Computed properties of Mg2Ge2N3Cl3 (R3)

This crystal was modelled from Cd2Ge2N3Cl3 (R3; itself made from Al2O3 by substitution) by replacing Cd by Mg.

How was it computed?
VASP relaxed the cell in r2SCAN, with PBE PAW potentials (N, Mg, Cl, Ge_d), a 520 eV cutoff, Gaussian smearing of 0.02 eV. That geometry also served for the hybrid HSE06@PBE (GPAW). A copy was also relaxed with PBEsol (VASP).

Computing times, on virtual CPUs of a shared Intel Xeon server
Method | k-points | One run
r2SCAN (VASP) | 5×5×5 | not given
r2SCAN (GPAW) | 5×5×5 | 11 min on 8 CPUs
PBEsol (VASP) | 5×5×5 | not given
HSE06@PBE (GPAW) | 3×3×3 | 3.7 min on 2 CPUs
One run is the wall time to compute the 10-atom cell from scratch, at fixed geometry with those k-points, plus any analysis of its bands, orbitals and charges, which differs between methods.

Where are the atoms?
The crystal is trigonal (R3). Its primitive cell in extended XYZ format, in Å:
10
Lattice="2.7529 1.5894 5.7711 -2.7529 1.5894 5.7711 0 -3.1787 5.7711" pbc="T T T"
N -2.049 0.096 10.163
N 0.941 -1.822 10.163
N 1.108 1.726 10.163
Cl -0.826 1.609 7.064
Cl -0.98 -1.52 7.064
Cl 1.806 -0.089 7.064
Ge 0 0 5.379
Ge 0 0 16.03
Mg 0 0 2.795
Mg 0 0 10.683

What does the calculation predict?
Property | r2SCAN | HSE06@PBE | PBEsol
Band gap (eV) | 2.22 | 2.95 | 1.84
Formation energy (eV/atom) | −0.795 | n/a | −0.730
Volume per atom (Å³) | 15.15 | n/a | 15.06
Harmonic-mean electron mass (m_e) | 0.426 | n/a | 0.381
Harmonic-mean hole mass (m_e) | 1.37 | n/a | 1.32

In r2SCAN the gap is nearly direct; the valence edge is mainly Cl p and N p.

What is known of its stability?
At 0 K, the machine-learned potential PET-OMAD-S finds no imaginary vibration in a supercell of 80 atoms.